Relaxed structures from a DFT study of Ru on Nb's site in LiNbO3 (R3c)

They can include metastable forms and reference structures, such as a clean host or a free molecule. Learned potentials proposed many of the starting structures, and made any amorphous part.

A periodic cell (Li16Nb15O48Ru, charge +1, net moment 2 μB), relaxed in DD-RSH-CAM:
80
Lattice="-5.1376 -8.8986 0 -10.2753 0 0 -5.1376 -2.9662 -9.2559" pbc="T T T"
Li -7.71 -7.421 -9.251
Nb -12.864 -10.355 -8.562
Nb -10.256 -5.937 -8.557
Nb -18.005 -10.382 -8.527
Nb -15.406 -5.915 -8.526
O -14.474 -10.632 -7.674
O -17.382 -8.873 -7.653
O -14.392 -7.208 -7.655
O -9.252 -7.22 -7.671
O -11.886 -6.209 -7.684
O -6.751 -6.167 -7.662
O -9.689 -4.417 -7.657
O -6.708 -2.794 -7.655
O -9.36 -10.624 -7.638
O -12.234 -8.892 -7.645
O -14.802 -4.401 -7.614
O -11.88 -2.785 -7.64
Li -12.791 -4.543 -7.056
Li -10.247 -8.882 -6.967
Li -7.728 -4.462 -6.954
Li -15.42 -8.891 -6.941
Ru -5.257 -2.932 -6.372
Nb -12.842 -7.415 -6.229
Nb -7.699 -7.41 -6.233
Nb -10.293 -2.947 -6.233
O -10.939 -10.41 -5.405
O -16.022 -10.333 -5.359
O -13.861 -8.692 -5.356
O -8.735 -8.689 -5.358
O -13.428 -5.861 -5.369
O -8.299 -5.878 -5.361
O -11.361 -4.23 -5.358
O -6.13 -4.195 -5.399
O -11.225 -7.666 -5.338
O -16.365 -7.647 -5.344
O -8.691 -3.212 -5.338
O -13.908 -3.047 -5.287
Li -15.395 -5.89 -4.664
Li -10.235 -5.912 -4.677
Li -7.66 -10.263 -4.583
Li -7.742 -1.503 -4.606
Nb -15.393 -8.885 -3.913
Nb -10.257 -8.88 -3.913
Nb -12.783 -4.523 -3.87
Nb -7.719 -4.442 -3.91
O -6.682 -5.729 -3.06
O -4.179 -4.683 -3.073
O -4.111 -1.312 -3.078
O -11.88 -9.147 -3.045
O -6.75 -9.145 -3.046
O -14.79 -7.378 -3.031
O -9.648 -7.409 -3.002
O -11.82 -5.793 -2.993
O -9.33 -4.702 -3.032
O -12.23 -2.961 -3.045
O -7.106 -2.932 -3.034
O -9.252 -1.285 -3.045
Li -5.133 -2.967 -2.363
Li -12.849 -7.46 -2.282
Li -7.663 -7.432 -2.335
Li -10.255 -2.951 -2.322
Nb -10.27 -5.939 -1.554
Nb -5.136 -5.927 -1.61
Nb -7.697 -1.479 -1.604
Nb -2.568 -1.495 -1.611
O -13.449 -8.852 -0.729
O -8.305 -8.876 -0.725
O -11.276 -7.227 -0.686
O -6.158 -7.218 -0.734
O -13.802 -6.171 -0.707
O -8.636 -6.158 -0.69
O -10.876 -4.43 -0.699
O -5.746 -4.414 -0.739
O -8.72 -2.753 -0.708
O -3.585 -2.777 -0.733
O -11.225 -1.729 -0.722
O -6.087 -1.714 -0.714
Li -15.413 -8.899 -0.059
Li -7.692 -4.417 -0.012
Li -5.136 -0.012 -0.006
